Relaxed structures: Hf3ZrNb2N6

In Hf3ZrNb2N6, one N atom in 18 (site 2 of 6) was replaced by O or P. All runs used one cell of 36 atoms, in which the atoms and the lattice relaxed.

O substituting for N (site 2 of 6) in Hf3ZrNb2N6 (P3m1), 1 in 18, relaxed in PBE (VASP):
{"group": "P31m", "cell": {"a": 5.536, "c": 15.573}, "sites": [["Hf", "1a", 0, 0, 0.5858], ["Hf", "2b", "1/3", "2/3", 0.5869], ["Hf", "3c", 0, 0.334, 0.4137], ["Hf", "3c", 0, 0.3436, 0.9155], ["N", "1a", 0, 0, 0.3349], ["N", "2b", "1/3", "2/3", 0.3351], ["N", "2b", "1/3", "2/3", 0.8338], ["N", "3c", 0, 0.3204, 0.6661], ["N", "3c", 0, 0.3324, 0.1707], ["N", "3c", 0, 0.6673, 0.4998], ["N", "3c", 0, 0.6692, 0.9958], ["Nb", "3c", 0, 0.6429, 0.7452], ["Nb", "3c", 0, 0.6658, 0.2515], ["O", "1a", 0, 0, 0.8349], ["Zr", "1a", 0, 0, 0.0854], ["Zr", "2b", "1/3", "2/3", 0.0862]]}

P substituting for N (site 2 of 6) in Hf3ZrNb2N6 (P3m1), 1 in 18, relaxed in PBE (VASP):
{"group": "P31m", "cell": {"a": 5.583, "c": 15.72}, "sites": [["Hf", "1a", 0, 0, 0.5842], ["Hf", "2b", "1/3", "2/3", 0.5817], ["Hf", "3c", 0, 0.3326, 0.4121], ["Hf", "3c", 0, 0.3446, 0.9211], ["N", "1a", 0, 0, 0.3339], ["N", "2b", "1/3", "2/3", 0.335], ["N", "2b", "1/3", "2/3", 0.8363], ["N", "3c", 0, 0.3216, 0.6575], ["N", "3c", 0, 0.3327, 0.1731], ["N", "3c", 0, 0.6665, 0.4968], ["N", "3c", 0, 0.6698, 0.0027], ["Nb", "3c", 0, 0.6245, 0.7456], ["Nb", "3c", 0, 0.6651, 0.2523], ["P", "1a", 0, 0, 0.8213], ["Zr", "1a", 0, 0, 0.0905], ["Zr", "2b", "1/3", "2/3", 0.0903]]}
